Relaxed structures: InGa2Al3P6

In InGa2Al3P6, every P atom was replaced by N or As. Each began in the structure of InGa2Al3P6, and the atoms and the lattice relaxed within its symmetry.

InGa2Al3P6 (P3m1), relaxed in r2SCAN (VASP):
{"group": "P3m1", "cell": {"a": 3.902, "c": 19.323}, "sites": [["Al", "1a", 0, 0, 0.4965], ["Al", "1c", "2/3", "1/3", 0.0064], ["Al", "1c", "2/3", "1/3", 0.6596], ["Ga", "1a", 0, 0, 0.1703], ["Ga", "1c", "2/3", "1/3", 0.3335], ["In", "1a", 0, 0, 0.8347], ["P", "1a", 0, 0, 0.2931], ["P", "1a", 0, 0, 0.6195], ["P", "1a", 0, 0, 0.9667], ["P", "1c", "2/3", "1/3", 0.1296], ["P", "1c", "2/3", "1/3", 0.4564], ["P", "1c", "2/3", "1/3", 0.7816]]}

InGa2Al3P6 (P3m1), relaxed in PBEsol (VASP):
{"group": "P3m1", "cell": {"a": 3.896, "c": 19.277}, "sites": [["Al", "1a", 0, 0, 0.4963], ["Al", "1c", "2/3", "1/3", 0.0065], ["Al", "1c", "2/3", "1/3", 0.6597], ["Ga", "1a", 0, 0, 0.1702], ["Ga", "1c", "2/3", "1/3", 0.3332], ["In", "1a", 0, 0, 0.835], ["P", "1a", 0, 0, 0.293], ["P", "1a", 0, 0, 0.6196], ["P", "1a", 0, 0, 0.9666], ["P", "1c", "2/3", "1/3", 0.1298], ["P", "1c", "2/3", "1/3", 0.456], ["P", "1c", "2/3", "1/3", 0.7821]]}

InGa2Al3P6 (P3m1), relaxed in WC (GPAW):
{"group": "P3m1", "cell": {"a": 3.907, "c": 19.319}, "sites": [["Al", "1a", 0, 0, 0.4971], ["Al", "1c", "2/3", "1/3", 0.0055], ["Al", "1c", "2/3", "1/3", 0.6601], ["Ga", "1a", 0, 0, 0.1697], ["Ga", "1c", "2/3", "1/3", 0.3338], ["In", "1a", 0, 0, 0.8346], ["P", "1a", 0, 0, 0.293], ["P", "1a", 0, 0, 0.6202], ["P", "1a", 0, 0, 0.9659], ["P", "1c", "2/3", "1/3", 0.1285], ["P", "1c", "2/3", "1/3", 0.4573], ["P", "1c", "2/3", "1/3", 0.7823]]}

InGa2Al3P6 (P3m1), relaxed in rSCAN (GPAW):
{"group": "P3m1", "cell": {"a": 3.907, "c": 19.339}, "sites": [["Al", "1a", 0, 0, 0.497], ["Al", "1c", "2/3", "1/3", 0.0058], ["Al", "1c", "2/3", "1/3", 0.66], ["Ga", "1a", 0, 0, 0.1699], ["Ga", "1c", "2/3", "1/3", 0.3338], ["In", "1a", 0, 0, 0.8345], ["P", "1a", 0, 0, 0.293], ["P", "1a", 0, 0, 0.62], ["P", "1a", 0, 0, 0.9662], ["P", "1c", "2/3", "1/3", 0.1288], ["P", "1c", "2/3", "1/3", 0.4571], ["P", "1c", "2/3", "1/3", 0.7819]]}

InGa2Al3P6 (P3m1), relaxed in SOGGA11-X (VASP):
{"group": "P3m1", "cell": {"a": 3.913, "c": 19.372}, "sites": [["Al", "1a", 0, 0, 0.4967], ["Al", "1c", "2/3", "1/3", 0.0063], ["Al", "1c", "2/3", "1/3", 0.6599], ["Ga", "1a", 0, 0, 0.17], ["Ga", "1c", "2/3", "1/3", 0.3335], ["In", "1a", 0, 0, 0.8344], ["P", "1a", 0, 0, 0.293], ["P", "1a", 0, 0, 0.6198], ["P", "1a", 0, 0, 0.9663], ["P", "1c", "2/3", "1/3", 0.1294], ["P", "1c", "2/3", "1/3", 0.4565], ["P", "1c", "2/3", "1/3", 0.7821]]}

InGa2Al3P6 (P3m1), relaxed in HSE06 (VASP):
{"group": "P3m1", "cell": {"a": 3.904, "c": 19.302}, "sites": [["Al", "1a", 0, 0, 0.4967], ["Al", "1c", "2/3", "1/3", 0.0062], ["Al", "1c", "2/3", "1/3", 0.6597], ["Ga", "1a", 0, 0, 0.17], ["Ga", "1c", "2/3", "1/3", 0.3335], ["In", "1a", 0, 0, 0.8346], ["P", "1a", 0, 0, 0.2931], ["P", "1a", 0, 0, 0.6198], ["P", "1a", 0, 0, 0.9665], ["P", "1c", "2/3", "1/3", 0.1294], ["P", "1c", "2/3", "1/3", 0.4566], ["P", "1c", "2/3", "1/3", 0.7819]]}

InGa2Al3N6 (P3m1), relaxed in r2SCAN (VASP):
{"group": "P3m1", "cell": {"a": 3.197, "c": 15.673}, "sites": [["Al", "1a", 0, 0, 0.4974], ["Al", "1c", "2/3", "1/3", 0.0085], ["Al", "1c", "2/3", "1/3", 0.6544], ["Ga", "1a", 0, 0, 0.1704], ["Ga", "1c", "2/3", "1/3", 0.336], ["In", "1a", 0, 0, 0.8327], ["N", "1a", 0, 0, 0.295], ["N", "1a", 0, 0, 0.6177], ["N", "1a", 0, 0, 0.9726], ["N", "1c", "2/3", "1/3", 0.1289], ["N", "1c", "2/3", "1/3", 0.461], ["N", "1c", "2/3", "1/3", 0.7734]]}

InGa2Al3N6 (P3m1), relaxed in PBEsol (VASP):
{"group": "P3m1", "cell": {"a": 3.197, "c": 15.663}, "sites": [["Al", "1a", 0, 0, 0.497], ["Al", "1c", "2/3", "1/3", 0.0084], ["Al", "1c", "2/3", "1/3", 0.6544], ["Ga", "1a", 0, 0, 0.1704], ["Ga", "1c", "2/3", "1/3", 0.3357], ["In", "1a", 0, 0, 0.8331], ["N", "1a", 0, 0, 0.295], ["N", "1a", 0, 0, 0.6177], ["N", "1a", 0, 0, 0.9725], ["N", "1c", "2/3", "1/3", 0.1293], ["N", "1c", "2/3", "1/3", 0.4606], ["N", "1c", "2/3", "1/3", 0.7739]]}

InGa2Al3N6 (P3m1), relaxed in SOGGA11-X (VASP):
{"group": "P3m1", "cell": {"a": 3.203, "c": 15.645}, "sites": [["Al", "1a", 0, 0, 0.4975], ["Al", "1c", "2/3", "1/3", 0.0083], ["Al", "1c", "2/3", "1/3", 0.6547], ["Ga", "1a", 0, 0, 0.1701], ["Ga", "1c", "2/3", "1/3", 0.3359], ["In", "1a", 0, 0, 0.8322], ["N", "1a", 0, 0, 0.2951], ["N", "1a", 0, 0, 0.618], ["N", "1a", 0, 0, 0.9719], ["N", "1c", "2/3", "1/3", 0.1291], ["N", "1c", "2/3", "1/3", 0.461], ["N", "1c", "2/3", "1/3", 0.7742]]}

InGa2Al3N6 (P3m1), relaxed in HSE06 (VASP):
{"group": "P3m1", "cell": {"a": 3.194, "c": 15.619}, "sites": [["Al", "1a", 0, 0, 0.4974], ["Al", "1c", "2/3", "1/3", 0.0084], ["Al", "1c", "2/3", "1/3", 0.6547], ["Ga", "1a", 0, 0, 0.1702], ["Ga", "1c", "2/3", "1/3", 0.3358], ["In", "1a", 0, 0, 0.8324], ["N", "1a", 0, 0, 0.295], ["N", "1a", 0, 0, 0.618], ["N", "1a", 0, 0, 0.9721], ["N", "1c", "2/3", "1/3", 0.1291], ["N", "1c", "2/3", "1/3", 0.4609], ["N", "1c", "2/3", "1/3", 0.7741]]}

InGa2Al3As6 (P3m1), relaxed in r2SCAN (VASP):
{"group": "P3m1", "cell": {"a": 4.049, "c": 20.053}, "sites": [["Al", "1a", 0, 0, 0.4968], ["Al", "1c", "2/3", "1/3", 0.0058], ["Al", "1c", "2/3", "1/3", 0.66], ["As", "1a", 0, 0, 0.293], ["As", "1a", 0, 0, 0.6199], ["As", "1a", 0, 0, 0.9662], ["As", "1c", "2/3", "1/3", 0.129], ["As", "1c", "2/3", "1/3", 0.4567], ["As", "1c", "2/3", "1/3", 0.7821], ["Ga", "1a", 0, 0, 0.1701], ["Ga", "1c", "2/3", "1/3", 0.3337], ["In", "1a", 0, 0, 0.8347]]}

InGa2Al3As6 (P3m1), relaxed in PBEsol (VASP):
{"group": "P3m1", "cell": {"a": 4.047, "c": 20.03}, "sites": [["Al", "1a", 0, 0, 0.4966], ["Al", "1c", "2/3", "1/3", 0.0058], ["Al", "1c", "2/3", "1/3", 0.6601], ["As", "1a", 0, 0, 0.293], ["As", "1a", 0, 0, 0.62], ["As", "1a", 0, 0, 0.966], ["As", "1c", "2/3", "1/3", 0.1293], ["As", "1c", "2/3", "1/3", 0.4564], ["As", "1c", "2/3", "1/3", 0.7825], ["Ga", "1a", 0, 0, 0.17], ["Ga", "1c", "2/3", "1/3", 0.3334], ["In", "1a", 0, 0, 0.8349]]}

InGa2Al3As6 (P3m1), relaxed in WC (GPAW):
{"group": "P3m1", "cell": {"a": 4.053, "c": 20.051}, "sites": [["Al", "1a", 0, 0, 0.4971], ["Al", "1c", "2/3", "1/3", 0.0052], ["Al", "1c", "2/3", "1/3", 0.6604], ["As", "1a", 0, 0, 0.293], ["As", "1a", 0, 0, 0.6204], ["As", "1a", 0, 0, 0.9656], ["As", "1c", "2/3", "1/3", 0.1285], ["As", "1c", "2/3", "1/3", 0.4571], ["As", "1c", "2/3", "1/3", 0.7827], ["Ga", "1a", 0, 0, 0.1696], ["Ga", "1c", "2/3", "1/3", 0.3337], ["In", "1a", 0, 0, 0.8347]]}

InGa2Al3As6 (P3m1), relaxed in rSCAN (GPAW):
{"group": "P3m1", "cell": {"a": 4.051, "c": 20.061}, "sites": [["Al", "1a", 0, 0, 0.497], ["Al", "1c", "2/3", "1/3", 0.0055], ["Al", "1c", "2/3", "1/3", 0.6603], ["As", "1a", 0, 0, 0.2929], ["As", "1a", 0, 0, 0.6201], ["As", "1a", 0, 0, 0.9659], ["As", "1c", "2/3", "1/3", 0.1287], ["As", "1c", "2/3", "1/3", 0.457], ["As", "1c", "2/3", "1/3", 0.7824], ["Ga", "1a", 0, 0, 0.1698], ["Ga", "1c", "2/3", "1/3", 0.3337], ["In", "1a", 0, 0, 0.8346]]}

InGa2Al3As6 (P3m1), relaxed in SOGGA11-X (VASP):
{"group": "P3m1", "cell": {"a": 4.052, "c": 20.074}, "sites": [["Al", "1a", 0, 0, 0.4969], ["Al", "1c", "2/3", "1/3", 0.0059], ["Al", "1c", "2/3", "1/3", 0.6602], ["As", "1a", 0, 0, 0.293], ["As", "1a", 0, 0, 0.62], ["As", "1a", 0, 0, 0.9658], ["As", "1c", "2/3", "1/3", 0.1291], ["As", "1c", "2/3", "1/3", 0.4567], ["As", "1c", "2/3", "1/3", 0.7825], ["Ga", "1a", 0, 0, 0.17], ["Ga", "1c", "2/3", "1/3", 0.3335], ["In", "1a", 0, 0, 0.8343]]}

InGa2Al3As6 (P3m1), held on the lattice of InGa2Al3P6, relaxed in r2SCAN (VASP):
{"group": "P3m1", "cell": {"a": 3.902, "c": 19.323}, "sites": [["Al", "1a", 0, 0, 0.4964], ["Al", "1c", "2/3", "1/3", 0.0062], ["Al", "1c", "2/3", "1/3", 0.6593], ["As", "1a", 0, 0, 0.2931], ["As", "1a", 0, 0, 0.6195], ["As", "1a", 0, 0, 0.9668], ["As", "1c", "2/3", "1/3", 0.1294], ["As", "1c", "2/3", "1/3", 0.4564], ["As", "1c", "2/3", "1/3", 0.7812], ["Ga", "1a", 0, 0, 0.1702], ["Ga", "1c", "2/3", "1/3", 0.3335], ["In", "1a", 0, 0, 0.8359]]}

InGa2Al3As6 (P3m1), held on the lattice of InGa2Al3P6, relaxed in PBEsol (VASP):
{"group": "P3m1", "cell": {"a": 3.896, "c": 19.277}, "sites": [["Al", "1a", 0, 0, 0.4962], ["Al", "1c", "2/3", "1/3", 0.0062], ["Al", "1c", "2/3", "1/3", 0.6594], ["As", "1a", 0, 0, 0.2931], ["As", "1a", 0, 0, 0.6195], ["As", "1a", 0, 0, 0.9668], ["As", "1c", "2/3", "1/3", 0.1297], ["As", "1c", "2/3", "1/3", 0.4561], ["As", "1c", "2/3", "1/3", 0.7816], ["Ga", "1a", 0, 0, 0.1701], ["Ga", "1c", "2/3", "1/3", 0.3332], ["In", "1a", 0, 0, 0.8361]]}

InGa2Al3As6 (P3m1), held on the lattice of InGa2Al3P6, relaxed in SOGGA11-X (VASP):
{"group": "P3m1", "cell": {"a": 3.913, "c": 19.374}, "sites": [["Al", "1a", 0, 0, 0.4966], ["Al", "1c", "2/3", "1/3", 0.0061], ["Al", "1c", "2/3", "1/3", 0.6596], ["As", "1a", 0, 0, 0.293], ["As", "1a", 0, 0, 0.6197], ["As", "1a", 0, 0, 0.9665], ["As", "1c", "2/3", "1/3", 0.1293], ["As", "1c", "2/3", "1/3", 0.4565], ["As", "1c", "2/3", "1/3", 0.7817], ["Ga", "1a", 0, 0, 0.1699], ["Ga", "1c", "2/3", "1/3", 0.3334], ["In", "1a", 0, 0, 0.8355]]}

InGa2Al3As6 (P3m1), held on the lattice of InGa2Al3P6, relaxed in HSE06 (VASP):
{"group": "P3m1", "cell": {"a": 3.905, "c": 19.301}, "sites": [["Al", "1a", 0, 0, 0.4965], ["Al", "1c", "2/3", "1/3", 0.006], ["Al", "1c", "2/3", "1/3", 0.6594], ["As", "1a", 0, 0, 0.2931], ["As", "1a", 0, 0, 0.6198], ["As", "1a", 0, 0, 0.9667], ["As", "1c", "2/3", "1/3", 0.1293], ["As", "1c", "2/3", "1/3", 0.4567], ["As", "1c", "2/3", "1/3", 0.7816], ["Ga", "1a", 0, 0, 0.1699], ["Ga", "1c", "2/3", "1/3", 0.3334], ["In", "1a", 0, 0, 0.8357]]}
